Relaxed structures: MnAu2

Biaxial strain was applied to MnAu2 in the (001) plane. Positive strain is tensile. The atoms and the rest of the lattice relaxed, so that the only stress is the imposed one.

MnAu2 (I4/mmm), -3% biaxial strain in the (001) plane, spin-polarized, relaxed in PBEsol (GPAW) (doubtful):
{"group": "I4/mmm", "cell": {"a": 3.244, "c": 9.086}, "sites": [["Au", "4e", 0, 0, 0.3421], ["Mn", "2a", 0, 0, 0]]}

MnAu2 (I4/mmm), -1.5% biaxial strain in the (001) plane, spin-polarized, relaxed in PBEsol (GPAW) (doubtful):
{"group": "I4/mmm", "cell": {"a": 3.295, "c": 8.877}, "sites": [["Au", "4e", 0, 0, 0.3409], ["Mn", "2a", 0, 0, 0]]}

MnAu2 (I4/mmm), +1.5% biaxial strain in the (001) plane, spin-polarized, relaxed in PBEsol (GPAW) (doubtful):
{"group": "I4/mmm", "cell": {"a": 3.395, "c": 8.536}, "sites": [["Au", "4e", 0, 0, 0.3381], ["Mn", "2a", 0, 0, 0]]}

MnAu2 (I4/mmm), +3% biaxial strain in the (001) plane, spin-polarized, relaxed in PBEsol (GPAW) (doubtful):
{"group": "I4/mmm", "cell": {"a": 3.445, "c": 8.417}, "sites": [["Au", "4e", 0, 0, 0.3368], ["Mn", "2a", 0, 0, 0]]}

MnAu2 (I4/mmm), +3% biaxial strain in the (001) plane, other dimensions held, spin-polarized, relaxed in PBEsol (GPAW) (doubtful):
{"group": "I4/mmm", "cell": {"a": 3.445, "c": 8.698}, "sites": [["Au", "4e", 0, 0, 0.3386], ["Mn", "2a", 0, 0, 0]]}
